Relaxed structures: BaTiO3

In BaTiO3, one O atom in 18 (site 1 of 2) was replaced by P, S or Se. All runs used one cell of 30 atoms, in which the atoms and the lattice relaxed.

BaTiO3 (P63/mmc), relaxed in r2SCAN:
{"group": "P6_3/mmc", "cell": {"a": 5.727, "c": 13.954}, "sites": [["Ba", "2b", 0, 0, 0.25], ["Ba", "4f", "1/3", "2/3", 0.097], ["O", "6h", 0.0358, 0.5179, 0.75], ["O", "12k", 0.1652, 0.3304, 0.5806], ["Ti", "2a", 0, 0, 0], ["Ti", "4f", "1/3", "2/3", 0.6537]]}

BaTiO3 (P63/mmc), relaxed in r2SCAN+D3(BJ)-ATM:
{"group": "P6_3/mmc", "cell": {"a": 5.712, "c": 13.924}, "sites": [["Ba", "2b", 0, 0, 0.25], ["Ba", "4f", "1/3", "2/3", 0.097], ["O", "6h", 0.035, 0.5175, 0.75], ["O", "12k", 0.1652, 0.3305, 0.5806], ["Ti", "2a", 0, 0, 0], ["Ti", "4f", "1/3", "2/3", 0.6536]]}

BaTiO3 (P63/mmc), relaxed in HSE06:
{"group": "P6_3/mmc", "cell": {"a": 5.708, "c": 13.907}, "sites": [["Ba", "2b", 0, 0, 0.25], ["Ba", "4f", "1/3", "2/3", 0.0973], ["O", "6h", 0.0373, 0.5187, 0.75], ["O", "12k", 0.1652, 0.3303, 0.5806], ["Ti", "2a", 0, 0, 0], ["Ti", "4f", "1/3", "2/3", 0.6536]]}

P substituting for O (site 1 of 2) in BaTiO3 (P63/mmc), 1 in 18, spin-polarized, relaxed in r2SCAN:
{"group": "Amm2", "cell": {"a": 14.312, "b": 5.763, "c": 10.009}, "sites": [["Ba", "2a", 0, 0, 0.0038], ["Ba", "2b", 0.5, 0, 0.0011], ["Ba", "4c", 0.1792, 0, 0.3306], ["Ba", "4c", 0.3509, 0, 0.6696], ["O", "2b", 0.5, 0, 0.4833], ["O", "4c", 0.1695, 0, 0.8392], ["O", "4c", 0.337, 0, 0.1627], ["O", "4d", 0, 0.2154, 0.7249], ["O", "4e", 0.5, 0.2227, 0.2615], ["O", "8f", 0.1776, 0.2444, 0.0891], ["O", "8f", 0.3335, 0.25, 0.4158], ["P", "2a", 0, 0, 0.4696], ["Ti", "4c", 0.1003, 0, 0.6766], ["Ti", "4c", 0.2516, 0, 0.0096], ["Ti", "4c", 0.4068, 0, 0.3366]]}

P substituting for O (site 1 of 2) in BaTiO3 (P63/mmc), 1 in 18, spin-polarized, relaxed in PBEsol:
{"group": "Amm2", "cell": {"a": 14.234, "b": 5.71, "c": 9.918}, "sites": [["Ba", "2a", 0, 0, 0.0031], ["Ba", "2b", 0.5, 0, 0.001], ["Ba", "4c", 0.1793, 0, 0.3304], ["Ba", "4c", 0.3513, 0, 0.6689], ["O", "2b", 0.5, 0, 0.4849], ["O", "4c", 0.1691, 0, 0.8407], ["O", "4c", 0.3376, 0, 0.1633], ["O", "4d", 0, 0.2189, 0.7258], ["O", "4e", 0.5, 0.2254, 0.2609], ["O", "8f", 0.1776, 0.2457, 0.0897], ["O", "8f", 0.3331, 0.2491, 0.9159], ["P", "2a", 0, 0, 0.4682], ["Ti", "4c", 0.1005, 0, 0.6763], ["Ti", "4c", 0.2516, 0, 0.0081], ["Ti", "4c", 0.4068, 0, 0.3358]]}

P substituting for O (site 1 of 2) in BaTiO3 (P63/mmc), 1 in 18, spin-polarized, relaxed in r2SCAN+D3(BJ)-ATM:
{"group": "Amm2", "cell": {"a": 14.275, "b": 5.746, "c": 9.979}, "sites": [["Ba", "2a", 0, 0, 0.0039], ["Ba", "2b", 0.5, 0, 0.001], ["Ba", "4c", 0.1789, 0, 0.3301], ["Ba", "4c", 0.3508, 0, 0.6691], ["O", "2b", 0.5, 0, 0.4837], ["O", "4c", 0.1696, 0, 0.84], ["O", "4c", 0.3372, 0, 0.1632], ["O", "4d", 0, 0.2162, 0.7254], ["O", "4e", 0.5, 0.2234, 0.2614], ["O", "8f", 0.1775, 0.245, 0.0893], ["O", "8f", 0.3333, 0.2495, 0.9161], ["P", "2a", 0, 0, 0.4696], ["Ti", "4c", 0.1005, 0, 0.6763], ["Ti", "4c", 0.2517, 0, 0.0085], ["Ti", "4c", 0.4067, 0, 0.3361]]}

P substituting for O (site 1 of 2) in BaTiO3 (P63/mmc), 1 in 18, spin-polarized, relaxed in HSE06:
{"group": "Amm2", "cell": {"a": 14.285, "b": 5.74, "c": 9.979}, "sites": [["Ba", "2a", 0, 0, 0.0012], ["Ba", "2b", 0.5, 0, 0.0014], ["Ba", "4c", 0.1792, 0, 0.3318], ["Ba", "4c", 0.3513, 0, 0.6705], ["O", "2b", 0.5, 0, 0.4827], ["O", "4c", 0.1686, 0, 0.8386], ["O", "4c", 0.3369, 0, 0.1621], ["O", "4d", 0, 0.2145, 0.7229], ["O", "4e", 0.5, 0.2213, 0.2619], ["O", "8f", 0.1786, 0.2438, 0.0892], ["O", "8f", 0.3337, 0.2494, 0.4152], ["P", "2a", 0, 0, 0.4702], ["Ti", "4c", 0.1005, 0, 0.6766], ["Ti", "4c", 0.2517, 0, 0.0117], ["Ti", "4c", 0.4068, 0, 0.3374]]}

S substituting for O (site 1 of 2) in BaTiO3 (P63/mmc), 1 in 18, relaxed in r2SCAN:
{"group": "Amm2", "cell": {"a": 14.225, "b": 5.782, "c": 10.035}, "sites": [["Ba", "2a", 0, 0, 0.007], ["Ba", "2b", 0.5, 0, 0.0012], ["Ba", "4c", 0.175, 0, 0.3318], ["Ba", "4c", 0.3502, 0, 0.6707], ["O", "2b", 0.5, 0, 0.4831], ["O", "4c", 0.1691, 0, 0.8355], ["O", "4c", 0.3357, 0, 0.1619], ["O", "4d", 0, 0.2133, 0.7254], ["O", "4e", 0.5, 0.2216, 0.2613], ["O", "8f", 0.1765, 0.2437, 0.0873], ["O", "8f", 0.333, 0.2495, 0.4152], ["S", "2a", 0, 0, 0.4716], ["Ti", "4c", 0.099, 0, 0.6776], ["Ti", "4c", 0.2513, 0, 0.0116], ["Ti", "4c", 0.4061, 0, 0.3377]]}

S substituting for O (site 1 of 2) in BaTiO3 (P63/mmc), 1 in 18, relaxed in PBEsol:
{"group": "Amm2", "cell": {"a": 14.137, "b": 5.735, "c": 9.951}, "sites": [["Ba", "2a", 0, 0, 0.0078], ["Ba", "2b", 0.5, 0, 0.0011], ["Ba", "4c", 0.1753, 0, 0.3316], ["Ba", "4c", 0.3505, 0, 0.6699], ["O", "2b", 0.5, 0, 0.4845], ["O", "4c", 0.1694, 0, 0.8373], ["O", "4c", 0.3362, 0, 0.1626], ["O", "4d", 0, 0.2158, 0.7257], ["O", "4e", 0.5, 0.2242, 0.2607], ["O", "8f", 0.1761, 0.2449, 0.0878], ["O", "8f", 0.3327, 0.2497, 0.9155], ["S", "2a", 0, 0, 0.4703], ["Ti", "4c", 0.0991, 0, 0.6773], ["Ti", "4c", 0.2511, 0, 0.0096], ["Ti", "4c", 0.4061, 0, 0.3367]]}

S substituting for O (site 1 of 2) in BaTiO3 (P63/mmc), 1 in 18, relaxed in r2SCAN+D3(BJ)-ATM:
{"group": "Amm2", "cell": {"a": 14.185, "b": 5.764, "c": 10.002}, "sites": [["Ba", "2a", 0, 0, 0.0071], ["Ba", "2b", 0.5, 0, 0.001], ["Ba", "4c", 0.1747, 0, 0.3313], ["Ba", "4c", 0.3501, 0, 0.67], ["O", "2b", 0.5, 0, 0.4834], ["O", "4c", 0.1693, 0, 0.8364], ["O", "4c", 0.3358, 0, 0.1623], ["O", "4d", 0, 0.2141, 0.7262], ["O", "4e", 0.5, 0.2224, 0.2611], ["O", "8f", 0.1764, 0.2443, 0.0876], ["O", "8f", 0.3328, 0.2499, 0.4155], ["S", "2a", 0, 0, 0.4718], ["Ti", "4c", 0.0991, 0, 0.6774], ["Ti", "4c", 0.2512, 0, 0.0104], ["Ti", "4c", 0.406, 0, 0.3371]]}

S substituting for O (site 1 of 2) in BaTiO3 (P63/mmc), 1 in 18, relaxed in HSE06:
{"group": "Amm2", "cell": {"a": 14.189, "b": 5.765, "c": 10.015}, "sites": [["Ba", "2a", 0, 0, 0.0072], ["Ba", "2b", 0.5, 0, 0.0016], ["Ba", "4c", 0.1754, 0, 0.3329], ["Ba", "4c", 0.3506, 0, 0.6718], ["O", "2b", 0.5, 0, 0.4826], ["O", "4c", 0.1686, 0, 0.8341], ["O", "4c", 0.3354, 0, 0.1613], ["O", "4d", 0, 0.212, 0.7239], ["O", "4e", 0.5, 0.2203, 0.2618], ["O", "8f", 0.1768, 0.2426, 0.0868], ["O", "8f", 0.3332, 0.2487, 0.4148], ["S", "2a", 0, 0, 0.4711], ["Ti", "4c", 0.0988, 0, 0.6777], ["Ti", "4c", 0.2511, 0, 0.0134], ["Ti", "4c", 0.4062, 0, 0.3387]]}

Se substituting for O (site 1 of 2) in BaTiO3 (P63/mmc), 1 in 18, relaxed in r2SCAN:
{"group": "Amm2", "cell": {"a": 14.331, "b": 5.807, "c": 10.056}, "sites": [["Ba", "2a", 0, 0, 0.0117], ["Ba", "2b", 0.5, 0, 0.0014], ["Ba", "4c", 0.182, 0, 0.3321], ["Ba", "4c", 0.3512, 0, 0.6713], ["O", "2b", 0.5, 0, 0.4832], ["O", "4c", 0.1692, 0, 0.8361], ["O", "4c", 0.3369, 0, 0.1613], ["O", "4d", 0, 0.2102, 0.7216], ["O", "4e", 0.5, 0.2208, 0.2614], ["O", "8f", 0.1783, 0.2426, 0.0886], ["O", "8f", 0.3343, 0.2489, 0.4149], ["Se", "2a", 0, 0, 0.46], ["Ti", "4c", 0.0994, 0, 0.6795], ["Ti", "4c", 0.2514, 0, 0.0134], ["Ti", "4c", 0.4071, 0, 0.3382]]}

Se substituting for O (site 1 of 2) in BaTiO3 (P63/mmc), 1 in 18, relaxed in PBEsol:
{"group": "Amm2", "cell": {"a": 14.24, "b": 5.758, "c": 9.964}, "sites": [["Ba", "2a", 0, 0, 0.9988], ["Ba", "2b", 0.5, 0, 0.9876], ["Ba", "4c", 0.1485, 0, 0.3297], ["Ba", "4c", 0.3175, 0, 0.6683], ["O", "2a", 0, 0, 0.5154], ["O", "4c", 0.1625, 0, 0.8376], ["O", "4c", 0.3304, 0, 0.1618], ["O", "4d", 0, 0.2235, 0.7391], ["O", "4e", 0.5, 0.2126, 0.2783], ["O", "8f", 0.1662, 0.2499, 0.0845], ["O", "8f", 0.3221, 0.244, 0.9108], ["Se", "2b", 0.5, 0, 0.5417], ["Ti", "4c", 0.0929, 0, 0.6629], ["Ti", "4c", 0.2487, 0, 0.989], ["Ti", "4c", 0.4003, 0, 0.3209]]}

Se substituting for O (site 1 of 2) in BaTiO3 (P63/mmc), 1 in 18, relaxed in r2SCAN+D3(BJ)-ATM:
{"group": "Amm2", "cell": {"a": 14.289, "b": 5.789, "c": 10.022}, "sites": [["Ba", "2a", 0, 0, 0.9989], ["Ba", "2b", 0.5, 0, 0.9883], ["Ba", "4c", 0.149, 0, 0.3295], ["Ba", "4c", 0.3183, 0, 0.6685], ["O", "2a", 0, 0, 0.5165], ["O", "4c", 0.1629, 0, 0.8382], ["O", "4c", 0.3306, 0, 0.1629], ["O", "4d", 0, 0.2217, 0.7388], ["O", "4e", 0.5, 0.2109, 0.2776], ["O", "8f", 0.166, 0.2494, 0.5848], ["O", "8f", 0.3219, 0.2433, 0.9112], ["Se", "2b", 0.5, 0, 0.5396], ["Ti", "4c", 0.093, 0, 0.6625], ["Ti", "4c", 0.2486, 0, 0.9879], ["Ti", "4c", 0.4004, 0, 0.3207]]}

Se substituting for O (site 1 of 2) in BaTiO3 (P63/mmc), 1 in 18, relaxed in HSE06:
{"group": "Amm2", "cell": {"a": 14.301, "b": 5.794, "c": 10.039}, "sites": [["Ba", "2a", 0, 0, 0.012], ["Ba", "2b", 0.5, 0, 0.0018], ["Ba", "4c", 0.1825, 0, 0.3333], ["Ba", "4c", 0.3516, 0, 0.6725], ["O", "2b", 0.5, 0, 0.4826], ["O", "4c", 0.1686, 0, 0.8346], ["O", "4c", 0.3365, 0, 0.1606], ["O", "4d", 0, 0.2087, 0.7202], ["O", "4e", 0.5, 0.2194, 0.2619], ["O", "8f", 0.1786, 0.2412, 0.0881], ["O", "8f", 0.3345, 0.2478, 0.4143], ["Se", "2a", 0, 0, 0.4595], ["Ti", "4c", 0.099, 0, 0.6796], ["Ti", "4c", 0.2513, 0, 0.0154], ["Ti", "4c", 0.4072, 0, 0.3392]]}
